Relaxed structures: InGa3Se4

One point defect at a time was put into InGa3Se4: Se vacancy (site 1 of 4); In vacancy; Ga-on-In antisite. The perfect cell has 32 atoms. Its lattice was held, and the atoms relaxed.

InGa3Se4 (Pmm2), relaxed in rVV10:
{"group": "Pmm2", "cell": {"a": 3.909, "b": 16.31, "c": 6.789}, "sites": [["Ga", "2g", 0, 0.0762, 0.1625], ["Ga", "2g", 0, 0.4224, 0.8449], ["Ga", "2h", 0.5, 0.0759, 0.6629], ["In", "2h", 0.5, 0.415, 0.3313], ["Se", "2g", 0, 0.1465, 0.8289], ["Se", "2g", 0, 0.3349, 0.1496], ["Se", "2h", 0.5, 0.1466, 0.3302], ["Se", "2h", 0.5, 0.3482, 0.6896]]}

A neutral Se vacancy (site 1 of 4) in InGa3Se4 (Pmm2), 32-atom cell, relaxed in rVV10:
31
Lattice="-7.8185 0 0 3.9092 0 6.7889 0 16.3097 0" pbc="T T T"
Se 0 14.028 0.941
Se -3.909 2.389 1.139
Ga -3.909 6.871 1.091
Ga 0 6.879 1.088
Ga -3.909 9.401 1.08
Ga 0 9.412 1.072
Se -3.909 13.934 1.057
Se -5.869 5.655 2.136
Se -1.95 5.655 2.136
Se -5.863 10.614 2.131
Se -1.955 10.614 2.131
Ga -5.912 14.948 2.219
Ga -1.906 14.948 2.219
Ga -5.568 1.093 2.529
Ga -2.25 1.093 2.529
Se -1.893 2.5 4.482
Se 1.893 2.5 4.482
Se -1.936 13.858 4.467
Se 1.936 13.858 4.467
In -1.964 6.74 4.571
In 1.964 6.74 4.571
In -1.962 9.518 4.56
In 1.962 9.518 4.56
Ga -3.909 15.367 5.347
Ga 0 15.049 5.548
Ga 0 1.242 5.598
Se -3.909 5.425 5.824
Se 0 5.453 5.811
Se -3.909 10.836 5.793
Se 0 10.81 5.794
Ga -3.909 1.619 6.088

A neutral In vacancy in InGa3Se4 (Pmm2), 32-atom cell, relaxed in rVV10:
31
Lattice="-7.8185 0 0 3.9092 0 6.7889 0 16.3097 0" pbc="T T T"
Ga -3.824 6.887 0.898
Ga -0.085 6.887 0.898
Se -3.907 2.385 1.158
Se -0.003 2.385 1.158
Ga -3.878 9.374 1.23
Ga -0.031 9.374 1.23
Se -3.908 13.901 1.176
Se -0.001 13.901 1.176
Se -5.864 5.67 1.81
Se -1.955 5.6 2.008
Ga -5.864 1.24 2.293
Ga -1.955 1.236 2.299
Se -1.955 10.635 2.291
Ga -5.864 15.053 2.304
Ga -1.955 15.053 2.309
Se -5.864 9.724 2.888
In 1.955 7.232 4.001
In -1.955 6.986 4.317
Se -1.955 2.393 4.561
Se 1.955 2.389 4.554
Se -1.955 13.894 4.566
Se 1.955 13.889 4.559
In -1.955 9.762 4.796
Se -4.071 5.818 5.422
Se 0.162 5.818 5.422
Ga -3.911 1.229 5.687
Ga 0.002 1.229 5.687
Ga -3.912 15.039 5.697
Ga 0.003 15.039 5.697
Se -4.052 10.696 5.994
Se 0.142 10.696 5.994

A neutral Ga-on-In antisite in InGa3Se4 (Pmm2), 32-atom cell, relaxed in rVV10:
32
Lattice="-7.8185 0 0 3.9092 0 6.7889 0 16.3097 0" pbc="T T T"
Ga -3.901 6.883 1.073
Ga -0.008 6.883 1.073
Ga -3.887 9.408 1.08
Ga -0.022 9.408 1.08
Se -3.911 13.911 1.149
Se 0.002 13.911 1.149
Se -3.91 2.386 1.152
Se 0.001 2.386 1.152
Se -1.955 5.652 2.116
Se -1.955 10.659 2.115
Se -5.864 5.732 2.161
Se -5.864 10.566 2.209
Ga -5.864 1.235 2.28
Ga -1.955 1.234 2.279
Ga -5.864 15.065 2.278
Ga -1.955 15.061 2.278
Se -1.955 2.389 4.539
Se 1.955 2.389 4.538
In -1.955 6.756 4.539
In -1.955 9.523 4.523
Ga 1.955 9.59 4.548
Se -1.955 13.909 4.54
Se 1.955 13.914 4.537
In 1.955 6.945 4.554
Ga -3.91 1.24 5.676
Ga 0 1.24 5.676
Se -3.986 10.762 5.726
Se 0.077 10.762 5.726
Ga -3.909 15.062 5.676
Ga 0 15.062 5.676
Se -3.95 5.518 5.762
Se 0.041 5.518 5.762
